Relaxed structures: SrBi2HfO6

Hydrostatic pressure was applied to SrBi2HfO6. The atoms and the lattice relaxed at each pressure.

SrBi2HfO6 (R3), relaxed in HSE06:
{"group": "R3", "cell": {"a": 6.034, "c": 15.357}, "sites": [["Bi", "3a", 0, 0, 0.2144], ["Bi", "3a", 0, 0, 0.7123], ["Hf", "3a", 0, 0, 0.5116], ["O", "9b", 0.0067, 0.7484, 0.6135], ["O", "9b", 0.0089, 0.4211, 0.7894], ["Sr", "3a", 0, 0, 0.9993]]}

SrBi2HfO6 (R3), relaxed in r2SCAN+D3(BJ):
{"group": "R3", "cell": {"a": 5.995, "c": 14.899}, "sites": [["Bi", "3a", 0, 0, 0.2788], ["Bi", "3a", 0, 0, 0.7793], ["Hf", "3a", 0, 0, 0.4899], ["O", "9b", 0.0064, 0.7456, 0.3866], ["O", "9b", 0.0695, 0.338, 0.5476], ["Sr", "3a", 0, 0, 0.0033]]}

SrBi2HfO6 (R3), at 3 GPa, relaxed in HSE06:
{"group": "R3", "cell": {"a": 5.969, "c": 14.826}, "sites": [["Bi", "3a", 0, 0, 0.2797], ["Bi", "3a", 0, 0, 0.7806], ["Hf", "3a", 0, 0, 0.4897], ["O", "9b", 0.0048, 0.7451, 0.3863], ["O", "9b", 0.0715, 0.3403, 0.5471], ["Sr", "3a", 0, 0, 0.0038]]}

SrBi2HfO6 (R3), at 3 GPa, relaxed in PBEsol:
{"group": "R3", "cell": {"a": 5.934, "c": 14.696}, "sites": [["Bi", "3a", 0, 0, 0.2234], ["Bi", "3a", 0, 0, 0.7255], ["Hf", "3a", 0, 0, 0.51], ["O", "9b", 0.0031, 0.3939, 0.784], ["O", "9b", 0.0772, 0.6753, 0.2795], ["Sr", "3a", 0, 0, 0.9969]]}

SrBi2HfO6 (R3), at 3 GPa, relaxed in r2SCAN:
{"group": "R3", "cell": {"a": 5.974, "c": 14.687}, "sites": [["Bi", "3a", 0, 0, 0.2225], ["Bi", "3a", 0, 0, 0.724], ["Hf", "3a", 0, 0, 0.5096], ["O", "9b", 0.0046, 0.4003, 0.7846], ["O", "9b", 0.0797, 0.6751, 0.2803], ["Sr", "3a", 0, 0, 0.9954]]}

SrBi2HfO6 (R3), at 3 GPa, relaxed in r2SCAN+D3(BJ):
{"group": "R3", "cell": {"a": 5.962, "c": 14.542}, "sites": [["Bi", "3a", 0, 0, 0.2744], ["Bi", "3a", 0, 0, 0.7766], ["Hf", "3a", 0, 0, 0.4908], ["O", "9b", 0.0091, 0.7469, 0.3861], ["O", "9b", 0.0664, 0.3382, 0.5494], ["Sr", "3a", 0, 0, 0.0056]]}

SrBi2HfO6 (R3), at 6 GPa, relaxed in HSE06:
{"group": "R3", "cell": {"a": 5.938, "c": 14.485}, "sites": [["Bi", "3a", 0, 0, 0.2754], ["Bi", "3a", 0, 0, 0.7779], ["Hf", "3a", 0, 0, 0.4906], ["O", "9b", 0.0078, 0.7463, 0.3858], ["O", "9b", 0.068, 0.3405, 0.5488], ["Sr", "3a", 0, 0, 0.006]]}

SrBi2HfO6 (R3), at 6 GPa, relaxed in PBEsol:
{"group": "R3", "cell": {"a": 5.915, "c": 14.356}, "sites": [["Bi", "3a", 0, 0, 0.2712], ["Bi", "3a", 0, 0, 0.7746], ["Hf", "3a", 0, 0, 0.491], ["O", "9b", 0.0093, 0.7452, 0.3865], ["O", "9b", 0.0621, 0.3381, 0.5506], ["Sr", "3a", 0, 0, 0.0056]]}

SrBi2HfO6 (R3), at 6 GPa, relaxed in r2SCAN:
{"group": "R3", "cell": {"a": 5.95, "c": 14.357}, "sites": [["Bi", "3a", 0, 0, 0.2724], ["Bi", "3a", 0, 0, 0.7754], ["Hf", "3a", 0, 0, 0.4913], ["O", "9b", 0.0098, 0.7475, 0.3858], ["O", "9b", 0.0663, 0.3388, 0.5502], ["Sr", "3a", 0, 0, 0.007]]}

SrBi2HfO6 (R3), at 6 GPa, relaxed in r2SCAN+D3(BJ):
{"group": "R3", "cell": {"a": 5.941, "c": 14.211}, "sites": [["Bi", "3a", 0, 0, 0.271], ["Bi", "3a", 0, 0, 0.7745], ["Hf", "3a", 0, 0, 0.4917], ["O", "9b", 0.0102, 0.7481, 0.3854], ["O", "9b", 0.0667, 0.3395, 0.5507], ["Sr", "3a", 0, 0, 0.0082]]}

SrBi2HfO6 (R3), at 9 GPa, relaxed in HSE06:
{"group": "R3", "cell": {"a": 5.917, "c": 14.171}, "sites": [["Bi", "3a", 0, 0, 0.2721], ["Bi", "3a", 0, 0, 0.7759], ["Hf", "3a", 0, 0, 0.4915], ["O", "9b", 0.0091, 0.7475, 0.3852], ["O", "9b", 0.0679, 0.3415, 0.5501], ["Sr", "3a", 0, 0, 0.0084]]}

SrBi2HfO6 (R3), at 9 GPa, relaxed in PBEsol:
{"group": "R3", "cell": {"a": 5.9, "c": 14.028}, "sites": [["Bi", "3a", 0, 0, 0.2683], ["Bi", "3a", 0, 0, 0.7727], ["Hf", "3a", 0, 0, 0.4921], ["O", "9b", 0.0098, 0.7466, 0.3856], ["O", "9b", 0.0642, 0.3399, 0.5518], ["Sr", "3a", 0, 0, 0.0084]]}

SrBi2HfO6 (R3), at 9 GPa, relaxed in r2SCAN:
{"group": "R3", "cell": {"a": 5.932, "c": 14.056}, "sites": [["Bi", "3a", 0, 0, 0.2695], ["Bi", "3a", 0, 0, 0.7735], ["Hf", "3a", 0, 0, 0.4922], ["O", "9b", 0.0105, 0.7486, 0.385], ["O", "9b", 0.0671, 0.3402, 0.5513], ["Sr", "3a", 0, 0, 0.0095]]}

SrBi2HfO6 (R3), at 9 GPa, relaxed in r2SCAN+D3(BJ):
{"group": "R3", "cell": {"a": 5.923, "c": 13.921}, "sites": [["Bi", "3a", 0, 0, 0.2682], ["Bi", "3a", 0, 0, 0.7728], ["Hf", "3a", 0, 0, 0.4927], ["O", "9b", 0.0107, 0.7491, 0.3847], ["O", "9b", 0.0676, 0.3409, 0.5518], ["Sr", "3a", 0, 0, 0.0107]]}
